Monoclinic Y4Hf2As5P from first principles

Y4Hf2As5P was built from Y2HfP3 (P-3m1) by replacing 83.3% of the P by As in an ordered pattern.

VASP relaxed the cell in r2SCAN, with PBE PAW potentials (P, As, Y_sv, Hf_pv), a 450 eV cutoff, Gaussian smearing of 0.1 eV. A copy was also relaxed with PBEsol (VASP), the machine-learned potential PET-OMat-S and BEEF-vdW (VASP).

Computing times, on virtual CPUs of a shared Intel Xeon server
Method | k-points | One run
r2SCAN (VASP) | 8×8×8 | 4.7 min on 16 CPUs
PBEsol (VASP) | 8×8×8 | 3.1 min on 12 CPUs
BEEF-vdW (VASP) | 8×8×8 | 3.2 min on 16 CPUs
PET-OMat-S | n/a | under 1 s on 1 CPU
One run is the wall time to compute the 12-atom cell from scratch, at fixed geometry with those k-points, plus any analysis of its bands, orbitals and charges, which differs between methods.

The formation energy's elemental references include orthorhombic P. BEEF-vdW is a GGA with nonlocal correlation for dispersion forces, fitted with surface chemistry in mind. The density of states is a broadened average over interpolated bands, and can be 20% or more from the value at the Fermi level itself.

data_Y4Hf2As5P
_symmetry_space_group_name_H-M 'Cm'
_symmetry_Int_Tables_number 8
_cell_length_a 20.791
_cell_length_b 3.973
_cell_length_c 6.887
_cell_angle_alpha 90
_cell_angle_beta 109.33
_cell_angle_gamma 90
loop_
_atom_site_label
_atom_site_fract_x
_atom_site_fract_y
_atom_site_fract_z
As1 0.2487 0 0.2483
As2 0.7502 0 0.7507
As3 0.4239 0 0.7571
As4 0.9261 0 0.2596
As5 0.5757 0 0.2425
P1 0.0753 0 0.7419
Y1 0.1625 0 0.5
Y2 0.6612 0 0.9909
Y3 0.8353 0 0.4996
Y4 0.3365 0 0.0055
Hf1 0.0018 0 0.9934
Hf2 0.5028 0 0.5106

At 0 K, PET-OMat-S finds no imaginary vibration in a supercell of 48 atoms.

Method | Formation energy (eV/atom) | Volume per atom (Å³) | Bulk modulus (GPa) | Density of states within 0.4 eV of E_F (states/eV per atom)
r2SCAN | −1.624 | 22.37 | n/a | 0.26
PBEsol | −1.432 | 21.67 | n/a | 0.28
PET-OMat-S | −1.390 | 22.49 | 91 | n/a
BEEF-vdW | −1.354 | 22.57 | n/a | 0.29

It has no band gap in r2SCAN, and the states at the Fermi level are mainly Hf d and Y d.